NbWS2Se2 (Pmm2)

The starting structure is that of WS2 (P6_3/mmc), with 1/2 of the W replaced by Nb and 1/2 of the S replaced by Se in one ordered arrangement.

Method
GPAW relaxed the cell in PBE+D3(BJ), with GPAW's PBE PAW data sets, plane waves to 500 eV, Gaussian smearing of 0.1 eV, D3(BJ) dispersion.

Computing times, on virtual CPUs of a shared server
Method | k-points | One run
PBE+D3(BJ) (GPAW) | 10×3×6 | 2.8 min on 8 CPUs
r2SCAN+rVV10 (VASP) | 10×3×6 | not given
One run is the wall time to compute the 12-atom cell from scratch, at fixed geometry with those k-points, plus any analysis of its bands, orbitals and charges, which differs between methods.

The density of states is a broadened average over interpolated bands, and can be 20% or more from the value at the Fermi level itself. The orbitals' densities at the program's own Fermi level add up to more than the PBE+D3(BJ) density of states. Two such values in three are over 10% too low, and some by half. The formation energy's elemental references include the S8 molecule.

Properties
Formation energy (eV/atom): PBE+D3(BJ) gives −0.880
Density of states within 0.4 eV of E_F (states/eV per atom): PBE+D3(BJ) gives 0.44

Structure
The crystal is orthorhombic (Pmm2). Its primitive cell in JSON:
{"lattice_angstrom": [[3.2835, 0.0, 0.0], [0.0, 12.2866, 0.0], [0.0, 0.0, 5.6954]], "species": ["S", "S", "S", "S", "Se", "Se", "Se", "Se", "Nb", "Nb", "W", "W"], "fractional": [[0.0, 0.8759, 0.8281], [0.0, 0.1241, 0.8281], [0.5, 0.8734, 0.3385], [0.5, 0.1266, 0.3385], [0.5, 0.3577, 0.664], [0.5, 0.6423, 0.664], [0.0, 0.3644, 0.1693], [0.0, 0.6356, 0.1693], [0.0, 0.5, 0.8226], [0.0, 0.0, 0.1704], [0.5, 0.0, 0.6635], [0.5, 0.5, 0.3438]]}